Relaxed structures: Sb4Se3Te3

The amount of Sn in a sheet of Sb4Se3Te3 was varied, by putting it in place of one Sb atom (site 1 of 4) in cells of 20 and 10 atoms. In each cell the atoms and the in-plane lattice relaxed.

Sn substituting for Sb (site 1 of 4) in a sheet of Sb4Se3Te3, 12.5% Sn, spin-polarized, relaxed in r2SCAN (VASP):
20
Lattice="7.215 4.1721 0 -7.215 4.1721 0 0 0 20.1668" pbc="T T F"
Te 1.206 2.078 6.536
Te -2.411 4.172 6.532
Te 4.821 4.172 6.535
Te 1.206 6.266 6.536
Sb 2.416 4.172 8.215
Sb -1.215 2.095 8.314
Sb -4.786 4.172 8.293
Sb -1.215 6.249 8.314
Se -3.574 2.122 10.104
Se -0.056 4.172 10.1
Se 7.195 4.172 10.087
Se -3.574 6.222 10.104
Sn -2.376 4.172 11.826
Sb 4.875 4.172 11.905
Sb 1.153 2.082 11.97
Sb 1.153 6.263 11.97
Se -1.183 2.067 13.37
Se -1.183 6.277 13.37
Te -4.83 4.172 13.649
Te 2.38 4.172 13.682

Sn substituting for Sb (site 1 of 4) in a sheet of Sb4Se3Te3, 12.5% Sn, spin-polarized, relaxed in PBEsol (VASP):
20
Lattice="7.1244 4.123 0 -7.1244 4.123 0 0 0 20.1668" pbc="T T F"
Te -2.38 4.123 6.539
Te 4.763 4.123 6.548
Te 1.191 2.052 6.558
Te 1.191 6.194 6.558
Sb -1.194 2.069 8.317
Sb -4.737 4.123 8.328
Sb 2.387 4.123 8.287
Sb -1.194 6.177 8.317
Se -3.549 2.081 10.108
Se -0.03 4.123 10.091
Se 7.119 4.123 10.075
Se -3.549 6.165 10.108
Sb 1.146 2.057 11.911
Sn -2.343 4.123 11.855
Sb 4.791 4.123 11.895
Sb 1.146 6.189 11.911
Se -1.173 2.05 13.367
Se -1.173 6.196 13.367
Te -4.77 4.123 13.625
Te 2.359 4.123 13.648

Sn substituting for Sb (site 1 of 4) in a sheet of Sb4Se3Te3, 25% Sn, relaxed in r2SCAN (VASP):
10
Lattice="7.2058 0 0 0 4.1559 0 0 0 20.1668" pbc="T T F"
Te 4.795 0 6.521
Te 1.197 2.078 6.542
Sb 2.402 0 8.279
Sb 5.979 2.078 8.299
Se 7.18 0 10.067
Se 3.636 2.078 10.094
Sn 4.863 0 11.865
Sb 1.149 2.078 11.995
Se 6.034 2.078 13.371
Te 2.397 0 13.674

Sn substituting for Sb (site 1 of 4) in a sheet of Sb4Se3Te3, 25% Sn, relaxed in PBEsol (VASP):
10
Lattice="7.0916 0 0 0 4.1035 0 0 0 20.1668" pbc="T T F"
Te 4.722 0 6.516
Te 1.183 2.052 6.542
Sb 2.359 0 8.318
Sb 5.887 2.052 8.292
Se 7.086 0 10.064
Se 3.556 2.052 10.093
Sn 4.779 0 11.889
Sb 1.141 2.052 11.943
Se 5.93 2.052 13.387
Te 2.36 0 13.66
